Relaxed structures: TaNbV2O10

Biaxial strain was applied to TaNbV2O10 in the (100) plane. Positive strain is tensile. Indices refer to the conventional cell of the ordered crystal (Pm). The atoms and the rest of the lattice relaxed, so that the only stress is the imposed one.

TaNbV2O10 (Pm), -0.5% biaxial strain in the (100) plane, relaxed in PBE (VASP):
{"group": "Pm", "cell": {"a": 5.511, "b": 3.435, "c": 11.808, "beta": 90.06}, "sites": [["Nb", "1b", 0.8454, 0.5, 0.1348], ["O", "1a", 0.2388, 0, 0.3811], ["O", "1a", 0.258, 0, 0.8816], ["O", "1a", 0.6979, 0, 0.1108], ["O", "1a", 0.8045, 0, 0.609], ["O", "1b", 0.0213, 0.5, 0.9998], ["O", "1b", 0.087, 0.5, 0.2373], ["O", "1b", 0.4127, 0.5, 0.7395], ["O", "1b", 0.4766, 0.5, 0.5016], ["O", "1b", 0.5783, 0.5, 0.2772], ["O", "1b", 0.9207, 0.5, 0.775], ["Ta", "1b", 0.6583, 0.5, 0.6362], ["V", "1b", 0.1628, 0.5, 0.8573], ["V", "1b", 0.3377, 0.5, 0.3588]]}

TaNbV2O10 (Pm), +0.5% biaxial strain in the (100) plane, relaxed in PBE (VASP):
{"group": "Pm", "cell": {"a": 5.497, "b": 3.47, "c": 11.927, "beta": 90.03}, "sites": [["Nb", "1b", 0.8567, 0.5, 0.1363], ["O", "1a", 0.2423, 0, 0.8768], ["O", "1a", 0.2541, 0, 0.3766], ["O", "1a", 0.7116, 0, 0.1153], ["O", "1a", 0.7914, 0, 0.6137], ["O", "1b", 0.0237, 0.5, 0.9999], ["O", "1b", 0.1045, 0.5, 0.2348], ["O", "1b", 0.3947, 0.5, 0.7365], ["O", "1b", 0.4752, 0.5, 0.5014], ["O", "1b", 0.5962, 0.5, 0.28], ["O", "1b", 0.9022, 0.5, 0.778], ["Ta", "1b", 0.6472, 0.5, 0.6375], ["V", "1b", 0.1506, 0.5, 0.8558], ["V", "1b", 0.3496, 0.5, 0.3574]]}

TaNbV2O10 (Pm), +1% biaxial strain in the (100) plane, relaxed in PBE (VASP):
{"group": "Pm", "cell": {"a": 5.49, "b": 3.487, "c": 11.986, "beta": 90.02}, "sites": [["Nb", "1b", 0.8631, 0.5, 0.137], ["O", "1a", 0.2334, 0, 0.8743], ["O", "1a", 0.263, 0, 0.3743], ["O", "1a", 0.7193, 0, 0.1176], ["O", "1a", 0.7839, 0, 0.6162], ["O", "1b", 0.0251, 0.5, 0.9999], ["O", "1b", 0.1142, 0.5, 0.2334], ["O", "1b", 0.3846, 0.5, 0.7349], ["O", "1b", 0.4745, 0.5, 0.5013], ["O", "1b", 0.6062, 0.5, 0.2815], ["O", "1b", 0.8918, 0.5, 0.7797], ["Ta", "1b", 0.6408, 0.5, 0.6383], ["V", "1b", 0.1436, 0.5, 0.855], ["V", "1b", 0.3565, 0.5, 0.3566]]}

TaNbV2O10 (Pm), +1% biaxial strain in the (100) plane, other dimensions held, relaxed in PBE (VASP):
{"group": "Pm", "cell": {"a": 5.505, "b": 3.487, "c": 11.986, "beta": 90.05}, "sites": [["Nb", "1b", 0.8641, 0.5, 0.1371], ["O", "1a", 0.2322, 0, 0.8741], ["O", "1a", 0.2644, 0, 0.374], ["O", "1a", 0.7207, 0, 0.1178], ["O", "1a", 0.7823, 0, 0.6165], ["O", "1b", 0.0249, 0.5, 0.9999], ["O", "1b", 0.1147, 0.5, 0.2334], ["O", "1b", 0.3841, 0.5, 0.7351], ["O", "1b", 0.4745, 0.5, 0.5013], ["O", "1b", 0.6065, 0.5, 0.2813], ["O", "1b", 0.8916, 0.5, 0.7795], ["Ta", "1b", 0.6396, 0.5, 0.6385], ["V", "1b", 0.1428, 0.5, 0.8549], ["V", "1b", 0.3575, 0.5, 0.3564]]}
